Relaxed structures: W2MoC3

In W2MoC3, every Mo atom was replaced by Nb or Ta. Each began in the structure of W2MoC3, and the atoms and the lattice relaxed within its symmetry.

W2MoC3 (P-6m2), relaxed in PBEsol (our DFT code):
{"group": "P-6m2", "cell": {"a": 2.896, "c": 8.46}, "sites": [["C", "1f", "2/3", "1/3", 0.5], ["C", "2i", "2/3", "1/3", 0.1662], ["Mo", "1a", 0, 0, 0], ["W", "2g", 0, 0, 0.3328]]}

W2NbC3 (P-6m2), relaxed in PBEsol (our DFT code):
{"group": "P-6m2", "cell": {"a": 2.935, "c": 8.528}, "sites": [["C", "1f", "2/3", "1/3", 0.5], ["C", "2i", "2/3", "1/3", 0.1752], ["Nb", "1a", 0, 0, 0], ["W", "2g", 0, 0, 0.3345]]}

W2NbC3 (P-6m2), relaxed in PBE (Quantum ESPRESSO):
{"group": "P-6m2", "cell": {"a": 2.961, "c": 8.591}, "sites": [["C", "1f", "2/3", "1/3", 0.5], ["C", "2i", "2/3", "1/3", 0.1752], ["Nb", "1a", 0, 0, 0], ["W", "2g", 0, 0, 0.3344]]}

W2TaC3 (P-6m2), relaxed in PBE (Quantum ESPRESSO):
{"group": "P-6m2", "cell": {"a": 2.96, "c": 8.593}, "sites": [["C", "1f", "2/3", "1/3", 0.5], ["C", "2i", "2/3", "1/3", 0.1748], ["Ta", "1a", 0, 0, 0], ["W", "2g", 0, 0, 0.3345]]}
